Relaxed structures: GaAl2N3

One point defect at a time was put into GaAl2N3: N vacancy (next to 1 Al and 3 Ga); Al vacancy (site 1 of 2); Al vacancy (site 2 of 2). The perfect cell has 24 atoms. Its lattice was held, and the atoms relaxed.

A neutral Al vacancy (site 2 of 2) in GaAl2N3 (P3m1), 24-atom cell, spin-polarized, relaxed in PBEsol (Quantum ESPRESSO):
{"group": "P3m1", "cell": {"a": 6.248, "c": 7.652}, "sites": [["Al", "1c", "2/3", "1/3", 0.6582], ["Al", "3d", 0.0064, 0.5032, 0.3405], ["Al", "3d", 0.1665, 0.333, 0.6637], ["Ga", "1b", "1/3", "2/3", 0.0033], ["Ga", "3d", 0.3347, 0.1674, 0.998], ["N", "1a", 0, 0, 0.6084], ["N", "1b", "1/3", "2/3", 0.2576], ["N", "1c", "2/3", "1/3", 0.9021], ["N", "3d", 0.0021, 0.501, 0.5846], ["N", "3d", 0.1676, 0.3352, 0.9127], ["N", "3d", 0.3772, 0.1886, 0.2455]]}
